Relaxed structures: BeZn2Se2Te

In BeZn2Se2Te, every Zn atom was replaced by Mg, Mn, Cd or Hg. Each began in the structure of BeZn2Se2Te, and the atoms and the lattice relaxed within its symmetry.

BeZn2Se2Te (P3m1), relaxed in PBEsol (VASP):
{"group": "P3m1", "cell": {"a": 3.984, "c": 9.735}, "sites": [["Be", "1b", "1/3", "2/3", 0.3472], ["Se", "1b", "1/3", "2/3", 0.5746], ["Se", "1c", "2/3", "1/3", 0.9096], ["Te", "1a", 0, 0, 0.2641], ["Zn", "1a", 0, 0, 0.9951], ["Zn", "1c", "2/3", "1/3", 0.6594]]}

BeZn2Se2Te (P3m1), relaxed in SCAN0 (VASP):
{"group": "P3m1", "cell": {"a": 3.984, "c": 9.761}, "sites": [["Be", "1b", "1/3", "2/3", 0.3476], ["Se", "1b", "1/3", "2/3", 0.5745], ["Se", "1c", "2/3", "1/3", 0.9095], ["Te", "1a", 0, 0, 0.2636], ["Zn", "1a", 0, 0, 0.9951], ["Zn", "1c", "2/3", "1/3", 0.6599]]}

BeMg2Se2Te (P3m1), relaxed in r2SCAN (VASP):
{"group": "P3m1", "cell": {"a": 4.133, "c": 10.2}, "sites": [["Be", "1b", "1/3", "2/3", 0.3502], ["Mg", "1a", 0, 0, 0.9966], ["Mg", "1c", "2/3", "1/3", 0.656], ["Se", "1b", "1/3", "2/3", 0.5688], ["Se", "1c", "2/3", "1/3", 0.9075], ["Te", "1a", 0, 0, 0.2708]]}

BeMg2Se2Te (P3m1), relaxed in HSE06 (VASP):
{"group": "P3m1", "cell": {"a": 4.125, "c": 10.2}, "sites": [["Be", "1b", "1/3", "2/3", 0.3499], ["Mg", "1a", 0, 0, 0.9976], ["Mg", "1c", "2/3", "1/3", 0.6557], ["Se", "1b", "1/3", "2/3", 0.5676], ["Se", "1c", "2/3", "1/3", 0.9075], ["Te", "1a", 0, 0, 0.2717]]}

BeMg2Se2Te (P3m1), relaxed in SCAN0 (VASP):
{"group": "P3m1", "cell": {"a": 4.103, "c": 10.157}, "sites": [["Be", "1b", "1/3", "2/3", 0.3505], ["Mg", "1a", 0, 0, 0.997], ["Mg", "1c", "2/3", "1/3", 0.6558], ["Se", "1b", "1/3", "2/3", 0.5685], ["Se", "1c", "2/3", "1/3", 0.9071], ["Te", "1a", 0, 0, 0.2711]]}

BeMn2Se2Te (P3m1), spin-polarized, not the ground state, relaxed in r2SCAN (VASP):
{"group": "P3m1", "cell": {"a": 4.115, "c": 10.16}, "sites": [["Be", "1b", "1/3", "2/3", 0.3488], ["Mn", "1a", 0, 0, 0.9992], ["Mn", "1c", "2/3", "1/3", 0.6567], ["Se", "1b", "1/3", "2/3", 0.568], ["Se", "1c", "2/3", "1/3", 0.9079], ["Te", "1a", 0, 0, 0.2694]]}

BeMn2Se2Te (P3m1), spin-polarized, not the ground state, relaxed in HSE06 (VASP):
{"group": "P3m1", "cell": {"a": 4.122, "c": 10.209}, "sites": [["Be", "1b", "1/3", "2/3", 0.3487], ["Mn", "1a", 0, 0, 0.0001], ["Mn", "1c", "2/3", "1/3", 0.6562], ["Se", "1b", "1/3", "2/3", 0.5662], ["Se", "1c", "2/3", "1/3", 0.9077], ["Te", "1a", 0, 0, 0.2711]]}

BeMn2Se2Te (P3m1), spin-polarized, not the ground state, relaxed in SCAN0 (VASP):
{"group": "P3m1", "cell": {"a": 4.105, "c": 10.193}, "sites": [["Be", "1b", "1/3", "2/3", 0.3487], ["Mn", "1a", 0, 0, 0.0002], ["Mn", "1c", "2/3", "1/3", 0.657], ["Se", "1b", "1/3", "2/3", 0.5661], ["Se", "1c", "2/3", "1/3", 0.9076], ["Te", "1a", 0, 0, 0.2705]]}

BeCd2Se2Te (P3m1), relaxed in PBEsol (VASP):
{"group": "P3m1", "cell": {"a": 4.184, "c": 10.348}, "sites": [["Be", "1b", "1/3", "2/3", 0.3465], ["Cd", "1a", 0, 0, 0.0059], ["Cd", "1c", "2/3", "1/3", 0.6554], ["Se", "1b", "1/3", "2/3", 0.5592], ["Se", "1c", "2/3", "1/3", 0.9076], ["Te", "1a", 0, 0, 0.2754]]}

BeCd2Se2Te (P3m1), relaxed in r2SCAN (VASP):
{"group": "P3m1", "cell": {"a": 4.218, "c": 10.439}, "sites": [["Be", "1b", "1/3", "2/3", 0.3478], ["Cd", "1a", 0, 0, 0.0056], ["Cd", "1c", "2/3", "1/3", 0.6553], ["Se", "1b", "1/3", "2/3", 0.5593], ["Se", "1c", "2/3", "1/3", 0.9071], ["Te", "1a", 0, 0, 0.2749]]}

BeCd2Se2Te (P3m1), relaxed in HSE06 (VASP):
{"group": "P3m1", "cell": {"a": 4.215, "c": 10.435}, "sites": [["Be", "1b", "1/3", "2/3", 0.3477], ["Cd", "1a", 0, 0, 0.0057], ["Cd", "1c", "2/3", "1/3", 0.655], ["Se", "1b", "1/3", "2/3", 0.5588], ["Se", "1c", "2/3", "1/3", 0.9073], ["Te", "1a", 0, 0, 0.2755]]}

BeCd2Se2Te (P3m1), relaxed in SCAN0 (VASP):
{"group": "P3m1", "cell": {"a": 4.182, "c": 10.385}, "sites": [["Be", "1b", "1/3", "2/3", 0.3477], ["Cd", "1a", 0, 0, 0.0063], ["Cd", "1c", "2/3", "1/3", 0.6553], ["Se", "1b", "1/3", "2/3", 0.5591], ["Se", "1c", "2/3", "1/3", 0.907], ["Te", "1a", 0, 0, 0.2746]]}

BeHg2Se2Te (P3m1), relaxed in r2SCAN (VASP):
{"group": "P3m1", "cell": {"a": 4.232, "c": 10.488}, "sites": [["Be", "1b", "1/3", "2/3", 0.346], ["Hg", "1a", 0, 0, 0.0105], ["Hg", "1c", "2/3", "1/3", 0.6566], ["Se", "1b", "1/3", "2/3", 0.5551], ["Se", "1c", "2/3", "1/3", 0.9061], ["Te", "1a", 0, 0, 0.2757]]}

BeHg2Se2Te (P3m1), relaxed in HSE06 (VASP):
{"group": "P3m1", "cell": {"a": 4.227, "c": 10.433}, "sites": [["Be", "1b", "1/3", "2/3", 0.3458], ["Hg", "1a", 0, 0, 0.0098], ["Hg", "1c", "2/3", "1/3", 0.656], ["Se", "1b", "1/3", "2/3", 0.5557], ["Se", "1c", "2/3", "1/3", 0.9069], ["Te", "1a", 0, 0, 0.2758]]}

BeHg2Se2Te (P3m1), relaxed in SCAN0 (VASP):
{"group": "P3m1", "cell": {"a": 4.185, "c": 10.359}, "sites": [["Be", "1b", "1/3", "2/3", 0.3453], ["Hg", "1a", 0, 0, 0.0111], ["Hg", "1c", "2/3", "1/3", 0.6573], ["Se", "1b", "1/3", "2/3", 0.5558], ["Se", "1c", "2/3", "1/3", 0.9065], ["Te", "1a", 0, 0, 0.2741]]}

BeCd2Se2Te (P3m1), held on the lattice of BeZn2Se2Te, relaxed in PBEsol (VASP):
{"group": "P3m1", "cell": {"a": 3.984, "c": 9.735}, "sites": [["Be", "1b", "1/3", "2/3", 0.3408], ["Cd", "1a", 0, 0, 0.009], ["Cd", "1c", "2/3", "1/3", 0.6552], ["Se", "1b", "1/3", "2/3", 0.5572], ["Se", "1c", "2/3", "1/3", 0.9088], ["Te", "1a", 0, 0, 0.2791]]}

BeCd2Se2Te (P3m1), held on the lattice of BeZn2Se2Te, relaxed in r2SCAN (VASP):
{"group": "P3m1", "cell": {"a": 4.009, "c": 9.795}, "sites": [["Be", "1b", "1/3", "2/3", 0.3422], ["Cd", "1a", 0, 0, 0.0083], ["Cd", "1c", "2/3", "1/3", 0.6552], ["Se", "1b", "1/3", "2/3", 0.5577], ["Se", "1c", "2/3", "1/3", 0.9084], ["Te", "1a", 0, 0, 0.2782]]}

BeCd2Se2Te (P3m1), held on the lattice of BeZn2Se2Te, relaxed in HSE06 (VASP):
{"group": "P3m1", "cell": {"a": 4.015, "c": 9.828}, "sites": [["Be", "1b", "1/3", "2/3", 0.3424], ["Cd", "1a", 0, 0, 0.0085], ["Cd", "1c", "2/3", "1/3", 0.6551], ["Se", "1b", "1/3", "2/3", 0.5572], ["Se", "1c", "2/3", "1/3", 0.9084], ["Te", "1a", 0, 0, 0.2785]]}

BeCd2Se2Te (P3m1), held on the lattice of BeZn2Se2Te, relaxed in SCAN0 (VASP):
{"group": "P3m1", "cell": {"a": 3.983, "c": 9.764}, "sites": [["Be", "1b", "1/3", "2/3", 0.3422], ["Cd", "1a", 0, 0, 0.0085], ["Cd", "1c", "2/3", "1/3", 0.6558], ["Se", "1b", "1/3", "2/3", 0.5574], ["Se", "1c", "2/3", "1/3", 0.9085], ["Te", "1a", 0, 0, 0.2776]]}
